Computed properties of BeSiSb2 (Amm2)

BeSiSb2 was modelled from BeSiSb2 (I-42d) by rearranging the Be and Si atoms into a pattern of space group Amm2.

VASP relaxed the cell in r2SCAN, with PBE PAW potentials (Be, Si, Sb), a 450 eV cutoff, Gaussian smearing of 0.02 eV. A copy was also relaxed with PBEsol (VASP), the machine-learned potential SevenNet-l3i5 and TM (VASP).

Computing times, on virtual CPUs of a shared Intel Xeon server
Method | k-points | One run
r2SCAN (VASP) | 4×4×3 | not given
r2SCAN (GPAW) | 4×4×3 | 3.6 min on 8 CPUs
PBEsol (VASP) | 4×4×3 | not given
mBJ (VASP) | 4×4×3 | not given
TM (VASP) | 4×4×3 | not given
HSE06 (VASP) | 2×2×2 | not given
SevenNet-l3i5 | n/a | under 1 s on 1 CPU
One run is the wall time to compute the 16-atom cell from scratch, at fixed geometry with those k-points, plus any analysis of its bands, orbitals and charges, which differs between methods.

TM is Tao and Mo's meta-GGA, which comes from an expansion of the density matrix.

The crystal is orthorhombic (Amm2). Its primitive cell in extended XYZ format, in Å:
16
Lattice="-2.9092 2.9092 5.8137 2.9092 -2.9092 5.8137 5.8483 5.8483 0" pbc="T T T"
Be 2.833 0.091 8.807
Be 0.037 0.037 11.532
Be 0.091 2.833 8.807
Be 2.887 2.887 11.532
Si 3.015 5.758 8.64
Si 2.873 2.873 5.882
Si 5.758 3.015 8.64
Si 0.051 0.051 5.882
Sb 1.462 1.462 4.193
Sb 4.386 4.386 10.36
Sb 1.643 -1.465 7.268
Sb 1.281 4.389 7.268
Sb 1.462 1.462 10.221
Sb 4.386 4.386 4.33
Sb 4.389 1.281 7.268
Sb -1.465 1.643 7.268

Be has 4 Sb at 2.40 to 2.49 Å; Si has 4 Sb at 2.59 to 2.64 Å.

Property | r2SCAN | PBEsol | SevenNet-l3i5 | TM
Formation energy (eV/atom) | 0.102 | 0.153 | 0.115 | 0.176
Volume per atom (Å³) | 24.73 | 24.27 | 24.76 | 23.98
Bulk modulus (GPa) | n/a | n/a | 61 | n/a

It has no band gap in r2SCAN. The hybrid r2SCANh in the program VASP has no result, as it ends with partly filled bands, in which exact exchange at long range can trap a run.

At 0 K, SevenNet-l3i5 finds no imaginary vibration at the zone centre. In r2SCAN another ordering, of space group Fdd2, lies 60 meV/atom lower.